Computed properties of Hf2NbZr3GeSi2 (Amm2)

Hf2NbZr3GeSi2 was modelled from Hf3Ti3GeSi2 (P-62m) by replacing Ti by Zr, then replacing 33.3% of the Hf by Nb in an ordered pattern.

We optimised the atoms and lattice with plane-wave r2SCAN in our DFT code, keeping the symmetry. For comparison we relaxed it with the hybrid HSE06 (our DFT code), PBEsol (our DFT code) and the machine-learned potential PET-MAD-S 1.6.

Computing times, on virtual CPUs of a shared AMD EPYC server
Method | k-points | One run
r2SCAN (our DFT code) | 5×5×8 | 1.7 min on 1 CPU
r2SCAN (VASP) | 5×5×8 | not given
PBEsol (our DFT code) | 5×5×8 | 52 s on 1 CPU
r2SCAN+rVV10 (VASP) | 5×5×8 | not given
MN15-L (VASP) | 5×5×8 | not given
HSE06 (our DFT code) | 5×5×8 | 1.7 min on 6 CPUs
PET-MAD-S 1.6 | n/a | under 1 s on 1 CPU
One run is the wall time to compute the 9-atom cell from scratch, at fixed geometry with those k-points, plus any analysis of its bands, orbitals and charges, which differs between methods.

HSE06 tends to make a metal's bands too wide and its moments too large, so a GGA is often nearer to measurement. The density of states is a broadened average over interpolated bands, and can be 20% or more from the value at the Fermi level itself.

The crystal is orthorhombic, Amm2 (No. 38), with a = 3.719 Å, b = 12.701 Å, c = 7.290 Å. Its sites are Si 4e (1/2, 0.1664, 0.499); Zr 2b (1/2, 0, 0.734), 4e (1/2, 0.1290, 0.132); Ge 2a (0, 0, 0.999); Nb 2a (0, 0, 0.410); Hf 4d (0, 0.2952, 0.298).

Property | r2SCAN | HSE06 | PBEsol | PET-MAD-S 1.6
Formation energy (eV/atom) | −0.641 | −0.683 | −0.647 | −0.608
Volume per atom (Å³) | 19.13 | 19.03 | 18.65 | 19.10
Bulk modulus (GPa) | n/a | n/a | n/a | 122
Density of states within 0.4 eV of E_F (states/eV per atom) | 0.41 | 0.28 | 0.49 | n/a

It has no band gap in r2SCAN, and the states at the Fermi level are mainly Zr d and Hf d. It has none in HSE06 either.

At 0 K, PBEsol finds no imaginary vibration at the zone centre.